Relaxed structures: TaC

Films of TaC with (10-10) faces were cut to different thicknesses. Each has the bulk's composition, and bare surfaces. The in-plane lattice was held at the bulk's, and all atoms relaxed.

The (10-10) surface of TaC (P63mc), 5.9 Å film, relaxed in PBEsol (GPAW):
16
Lattice="3.3989 0 0 0 10.9797 0 0 0 17.9103" pbc="T T F"
Ta 0 0.725 6.629
C 0 2.664 6.556
C 1.699 5.204 7.323
Ta 1.699 3.135 7.655
Ta 1.699 9.273 7.699
C 1.699 0.473 7.756
Ta 0 6.008 8.064
C 0 8.181 8.071
Ta 1.699 0.518 9.846
C 1.699 2.691 9.84
Ta 0 3.784 10.212
C 0 5.963 10.154
Ta 0 8.624 10.256
C 0 10.694 10.588
Ta 1.699 6.214 11.281
C 1.699 8.154 11.354

The (10-10) surface of TaC (P63mc), 8.8 Å film, relaxed in PBEsol (GPAW):
24
Lattice="3.3989 0 0 0 10.9797 0 0 0 20.8565" pbc="T T F"
C 0 2.811 6.518
Ta 0 0.828 6.762
C 1.699 10.724 7.187
Ta 1.699 3.547 7.434
C 1.699 5.633 7.516
Ta 1.699 8.754 7.679
Ta 0 6.061 8.512
C 0 8.13 8.546
Ta 1.699 0.728 9.222
C 1.699 2.772 9.421
C 0 0.045 10.311
Ta 0 3.461 10.389
C 0 5.535 10.545
Ta 0 8.951 10.468
C 1.699 8.262 11.436
Ta 1.699 6.217 11.634
Ta 0 0.571 12.344
C 0 2.64 12.311
Ta 1.699 3.264 13.178
C 1.699 0.143 13.34
Ta 1.699 9.037 13.422
C 1.699 5.234 13.67
Ta 0 6.318 14.094
C 0 8.301 14.339

The (10-10) surface of TaC (P63mc), 11.8 Å film, relaxed in PBEsol (GPAW):
32
Lattice="3.3989 0 0 0 10.9797 0 0 0 23.8027" pbc="T T F"
C 0 2.639 6.527
Ta 0 0.68 6.706
Ta 1.699 3.37 7.441
C 1.699 5.407 7.475
Ta 1.699 9.049 7.647
C 1.699 0.121 7.665
Ta 0 6.072 8.343
C 0 8.152 8.298
C 1.699 2.847 9.458
Ta 1.699 0.763 9.633
Ta 0 8.799 10.331
C 0 5.591 10.395
C 0 10.863 10.419
Ta 0 3.472 10.452
C 1.699 8.268 11.396
Ta 1.699 6.212 11.463
Ta 0 0.722 12.34
C 0 2.778 12.407
C 1.699 0.101 13.408
C 1.699 5.374 13.384
Ta 1.699 8.962 13.351
Ta 1.699 3.309 13.472
Ta 0 6.253 14.17
C 0 8.337 14.345
Ta 1.699 0.582 15.459
C 1.699 2.662 15.505
C 0 5.61 16.138
Ta 0 3.559 16.156
C 0 10.897 16.327
Ta 0 8.86 16.362
Ta 1.699 6.169 17.097
C 1.699 8.129 17.275

The (10-10) surface of TaC (P63mc), 14.7 Å film, relaxed in PBEsol (GPAW):
40
Lattice="3.3989 0 0 0 10.9797 0 0 0 26.7489" pbc="T T F"
C 0 2.635 6.525
Ta 0 0.678 6.708
Ta 1.699 3.369 7.44
C 1.699 5.41 7.468
C 1.699 0.094 7.657
Ta 1.699 9.03 7.65
Ta 0 6.063 8.343
C 0 8.143 8.302
C 1.699 2.828 9.449
Ta 1.699 0.752 9.623
Ta 0 8.796 10.337
Ta 0 3.466 10.44
C 0 5.586 10.395
C 0 10.863 10.448
Ta 1.699 6.199 11.438
C 1.699 8.246 11.405
Ta 0 0.74 12.353
C 0 2.809 12.405
C 1.699 0.021 13.342
Ta 1.699 3.428 13.385
C 1.699 5.511 13.406
Ta 1.699 8.917 13.364
C 0 8.299 14.344
Ta 0 6.23 14.396
Ta 1.699 0.709 15.311
C 1.699 2.756 15.344
C 0 5.373 16.301
Ta 0 8.956 16.309
C 0 0.096 16.354
Ta 0 3.307 16.412
Ta 1.699 6.242 17.126
C 1.699 8.318 17.3
Ta 0 0.573 18.406
C 0 2.653 18.447
Ta 1.699 3.54 19.099
C 1.699 5.584 19.092
Ta 1.699 8.859 19.309
C 1.699 10.9 19.281
Ta 0 6.168 20.041
C 0 8.125 20.224
